Computed properties of ZnTiO3 (Cmc21)

The starting structure is a calculated one from the Alexandria database (agm005766728).

Method
We optimised the atoms and lattice with plane-wave HSE06 in our DFT code, keeping the symmetry. For comparison we relaxed it with r2SCAN (our DFT code) and the machine-learned potential MACE-MPA-0.

Computing times, on virtual CPUs of a shared AMD EPYC server
Method | k-points | One run
HSE06 (our DFT code) | 9×6×9 | 95 s on 6 CPUs
HSE06 (VASP) | 5×3×5 | not given
r2SCAN (our DFT code) | 9×6×9 | 96 s on 1 CPU
r2SCAN+rVV10 (our DFT code) | 9×6×9 | 58 s on 1 CPU
OFR2 (VASP) | 9×6×9 | not given
HISS (our DFT code) | 5×3×5 | 97 s on 1 CPU
MACE-MPA-0 | n/a | under 1 s on 1 CPU
One run is the wall time to compute the 10-atom cell from scratch, at fixed geometry with those k-points, plus any analysis of its bands, orbitals and charges, which differs between methods. Semilocal runs correct the energies, forces and stresses of HSE06 (VASP) and HISS (our DFT code) for a coarse k-mesh, and a single run's time leaves them out.

Structure
data_ZnTiO3
_symmetry_space_group_name_H-M 'Cmc21'
_symmetry_Int_Tables_number 36
_cell_length_a 3.014
_cell_length_b 13.729
_cell_length_c 5.093
_cell_angle_alpha 90
_cell_angle_beta 90
_cell_angle_gamma 90
loop_
_atom_site_label
_atom_site_fract_x
_atom_site_fract_y
_atom_site_fract_z
O1 0 0.098 0.6517
O2 0 0.2433 0.3357
O3 0 0.5795 0.2232
Ti1 0 0.6729 0.48
Zn1 0 0.0453 0.0008

Ti has 6 O at 1.83 to 2.15 Å; Zn has 4 O at 1.92 to 2.11 Å.

Properties
Band gap (eV): HSE06 gives 4.12, r2SCAN gives 2.79
Formation energy (eV/atom): HSE06 gives −2.475, r2SCAN gives −2.597, MACE-MPA-0 gives −2.472
Volume per atom (Å³): HSE06 gives 10.54, r2SCAN gives 10.54, MACE-MPA-0 gives 10.97
Harmonic-mean hole mass (m_e): r2SCAN gives 1.83
Highest TO phonon at Γ (cm⁻¹): MACE-MPA-0 gives 743

In HSE06 the gap is indirect; the conduction edge is mainly Ti d.

Experiment
A sample of this composition has been made, with a cell that fits R-3 (Kito et al., 2006).

Stability
At 0 K, PBEsol in our DFT code finds no imaginary vibration at the zone centre, though MACE-MPA-0 finds it unstable, with imaginary vibration at the zone centre (down to 70i cm⁻¹).